Relaxed structures: LuSeO3F

Biaxial strain was applied to LuSeO3F in the (001) plane. Positive strain is tensile. The atoms and the rest of the lattice relaxed, so that the only stress is the imposed one.

LuSeO3F (P-1), relaxed in r2SCAN (VASP):
{"group": "P-1", "cell": {"a": 4.291, "b": 6.447, "c": 6.831, "alpha": 92.65, "beta": 95.66, "gamma": 96.59}, "sites": [["F", "2i", 0.4578, 0.8414, 0.2598], ["Lu", "2i", 0.0416, 0.1328, 0.758], ["O", "2i", 0.0032, 0.8172, 0.5703], ["O", "2i", 0.0969, 0.4829, 0.774], ["O", "2i", 0.1241, 0.1756, 0.086], ["Se", "2i", 0.1803, 0.36, 0.2817]]}

LuSeO3F (P-1), relaxed in PBEsol (VASP):
{"group": "P-1", "cell": {"a": 4.287, "b": 6.432, "c": 6.843, "alpha": 92.29, "beta": 94.47, "gamma": 97.75}, "sites": [["F", "2i", 0.456, 0.8427, 0.2561], ["Lu", "2i", 0.0414, 0.1313, 0.7569], ["O", "2i", 0.0062, 0.1814, 0.4315], ["O", "2i", 0.107, 0.4827, 0.7703], ["O", "2i", 0.1139, 0.1767, 0.0826], ["Se", "2i", 0.1782, 0.3647, 0.2766]]}

LuSeO3F (P-1), -0.5% biaxial strain in the (001) plane, relaxed in r2SCAN (VASP):
{"group": "P-1", "cell": {"a": 4.269, "b": 6.416, "c": 6.829, "alpha": 92.89, "beta": 95.94, "gamma": 96.61}, "sites": [["F", "2i", 0.4565, 0.8377, 0.2617], ["Lu", "2i", 0.0426, 0.1328, 0.7587], ["O", "2i", 0.0056, 0.8165, 0.5704], ["O", "2i", 0.0994, 0.4842, 0.777], ["O", "2i", 0.1322, 0.1749, 0.0874], ["Se", "2i", 0.1818, 0.3611, 0.2834]]}

LuSeO3F (P-1), -0.5% biaxial strain in the (001) plane, relaxed in PBEsol (VASP):
{"group": "P-1", "cell": {"a": 4.266, "b": 6.402, "c": 6.842, "alpha": 92.5, "beta": 94.7, "gamma": 97.77}, "sites": [["F", "2i", 0.4543, 0.8395, 0.2573], ["Lu", "2i", 0.0429, 0.1314, 0.7576], ["O", "2i", 0.0038, 0.182, 0.4315], ["O", "2i", 0.1096, 0.484, 0.7729], ["O", "2i", 0.1209, 0.1762, 0.0837], ["Se", "2i", 0.1793, 0.3657, 0.2781]]}

LuSeO3F (P-1), -0.5% biaxial strain in the (001) plane, relaxed in HSE06 (VASP) (doubtful):
{"group": "P-1", "cell": {"a": 4.324, "b": 6.478, "c": 6.94, "alpha": 90.22, "beta": 90.55, "gamma": 95.15}, "sites": [["F", "2i", 0.4611, 0.8609, 0.7507], ["Lu", "2i", 0.0399, 0.1312, 0.2506], ["O", "2i", 0.0483, 0.1798, 0.9268], ["O", "2i", 0.0578, 0.1793, 0.5743], ["O", "2i", 0.081, 0.4762, 0.2515], ["Se", "2i", 0.1817, 0.3514, 0.7528]]}

LuSeO3F (P-1), -1% biaxial strain in the (001) plane, relaxed in r2SCAN (VASP):
{"group": "P-1", "cell": {"a": 4.248, "b": 6.384, "c": 6.826, "alpha": 93.13, "beta": 96.17, "gamma": 96.6}, "sites": [["F", "2i", 0.4555, 0.8338, 0.2638], ["Lu", "2i", 0.0436, 0.1331, 0.7594], ["O", "2i", 0.0078, 0.8159, 0.5706], ["O", "2i", 0.1013, 0.4856, 0.7799], ["O", "2i", 0.1404, 0.174, 0.0888], ["Se", "2i", 0.1835, 0.3619, 0.2848]]}

LuSeO3F (P-1), -1% biaxial strain in the (001) plane, relaxed in PBEsol (VASP):
{"group": "P-1", "cell": {"a": 4.245, "b": 6.37, "c": 6.836, "alpha": 92.82, "beta": 95.13, "gamma": 97.76}, "sites": [["F", "2i", 0.4525, 0.835, 0.259], ["Lu", "2i", 0.0443, 0.1318, 0.7586], ["O", "2i", 0.0001, 0.8174, 0.5685], ["O", "2i", 0.1121, 0.4856, 0.7762], ["O", "2i", 0.1303, 0.1754, 0.0856], ["Se", "2i", 0.1806, 0.3666, 0.2806]]}

LuSeO3F (P-1), -1.5% biaxial strain in the (001) plane, relaxed in r2SCAN (VASP):
{"group": "P-1", "cell": {"a": 4.226, "b": 6.352, "c": 6.822, "alpha": 93.47, "beta": 96.42, "gamma": 96.6}, "sites": [["F", "2i", 0.4553, 0.829, 0.2662], ["Lu", "2i", 0.0439, 0.1345, 0.7605], ["O", "2i", 0.0099, 0.8157, 0.5709], ["O", "2i", 0.1025, 0.488, 0.7829], ["O", "2i", 0.1503, 0.1725, 0.0904], ["Se", "2i", 0.1859, 0.3621, 0.2867]]}

LuSeO3F (P-1), -1.5% biaxial strain in the (001) plane, relaxed in PBEsol (VASP):
{"group": "P-1", "cell": {"a": 4.224, "b": 6.338, "c": 6.832, "alpha": 93.12, "beta": 95.48, "gamma": 97.76}, "sites": [["F", "2i", 0.4508, 0.8307, 0.2608], ["Lu", "2i", 0.0459, 0.1321, 0.7596], ["O", "2i", 0.0031, 0.8168, 0.5685], ["O", "2i", 0.1144, 0.4873, 0.7794], ["O", "2i", 0.1392, 0.1746, 0.0873], ["Se", "2i", 0.1821, 0.3676, 0.2827]]}

LuSeO3F (P-1), -1.5% biaxial strain in the (001) plane, relaxed in HSE06 (VASP) (doubtful):
{"group": "P-1", "cell": {"a": 4.271, "b": 6.409, "c": 6.921, "alpha": 91.77, "beta": 93.0, "gamma": 95.3}, "sites": [["F", "2i", 0.4577, 0.8488, 0.2603], ["Lu", "2i", 0.0425, 0.1324, 0.755], ["O", "2i", 0.0189, 0.1825, 0.4284], ["O", "2i", 0.0876, 0.4802, 0.7659], ["O", "2i", 0.1047, 0.1755, 0.0804], ["Se", "2i", 0.1855, 0.3541, 0.2695]]}

LuSeO3F (P-1), -1.5% biaxial strain in the (001) plane, other dimensions held, relaxed in r2SCAN (VASP):
{"group": "P-1", "cell": {"a": 4.227, "b": 6.352, "c": 6.83, "alpha": 92.59, "beta": 95.56, "gamma": 96.6}, "sites": [["F", "2i", 0.456, 0.832, 0.2676], ["Lu", "2i", 0.043, 0.1335, 0.759], ["O", "2i", 0.0045, 0.8157, 0.5709], ["O", "2i", 0.0995, 0.4862, 0.7822], ["O", "2i", 0.1449, 0.173, 0.0875], ["Se", "2i", 0.1879, 0.3617, 0.2818]]}

LuSeO3F (P-1), -1.5% biaxial strain in the (001) plane, other dimensions held, relaxed in PBEsol (VASP):
{"group": "P-1", "cell": {"a": 4.225, "b": 6.338, "c": 6.847, "alpha": 92.11, "beta": 94.12, "gamma": 97.75}, "sites": [["F", "2i", 0.4512, 0.8354, 0.2619], ["Lu", "2i", 0.0455, 0.1307, 0.7574], ["O", "2i", 0.0062, 0.1836, 0.4314], ["O", "2i", 0.112, 0.485, 0.7774], ["O", "2i", 0.1298, 0.1753, 0.0832], ["Se", "2i", 0.184, 0.3675, 0.2753]]}
